Computed properties of In4Ga2P3Sb2As (Cm)

In4Ga2P3Sb2As was derived from In4Ga2P3Sb3 (Cm; itself made from InSb by substitution) by replacing 33.3% of the Sb by As in an ordered pattern.

How was it computed?
Structure relaxed by PBEsol in the program Quantum ESPRESSO. Also run on that structure: the hybrid HSE06 (VASP) and r2SCAN (VASP). Relaxed separately: the machine-learned potential MACE-MPA-0.

Computing times, on virtual CPUs of a shared server
Method | k-points | One run
PBEsol (Quantum ESPRESSO) | 6×6×2 | 7.7 min on 16 CPUs
r2SCAN (VASP) | 6×6×2 | not given
HSE06 (VASP) | 3×3×1 | not given
MACE-MPA-0 | n/a | under 1 s on 1 CPU
One run is the wall time to compute the 12-atom cell from scratch, at fixed geometry with those k-points, plus any analysis of its bands, orbitals and charges, which differs between methods.

The formation energy's elemental references include orthorhombic P.

Where are the atoms?
The crystal is monoclinic (Cm). Its primitive cell in fractional coordinates:
a, b, c = 7.273, 7.273, 12.02 Å; α, β, γ = 113.71°, 113.71°, 33.75°
P 0.1673 0.1673 0.6793
P 0.1654 0.1654 0.2259
P 0.8403 0.8403 0.5474
Ga 0.9973 0.9973 0.5086
Ga 0.3237 0.3237 0.6442
In 0.0151 0.0151 0.013
In 0.6684 0.6684 0.3476
In 0.6696 0.6696 0.8011
In 0.331 0.331 0.1888
As 0.4997 0.4997 0.3982
Sb 0.4942 0.4942 0.8554
Sb 0.8281 0.8281 0.0404

What does the calculation predict?
Property | Method and value
Band gap (eV) | PBEsol gives 0.00, HSE06 gives 0.65, r2SCAN gives 0.23
Formation energy (eV/atom) | PBEsol gives −0.151, MACE-MPA-0 gives −0.201
Volume per atom (Å³) | PBEsol gives 26.71, MACE-MPA-0 gives 27.89
Bulk modulus (GPa) | MACE-MPA-0 gives 55

It has no band gap in PBEsol.

What is known of its stability?
At 0 K, MACE-MPA-0 finds no imaginary vibration in a supercell of 48 atoms. Its PBEsol energy of mixing from In4Ga2P3Sb3 and In4Ga2P3As3 in the Cm structure is +9 meV/atom.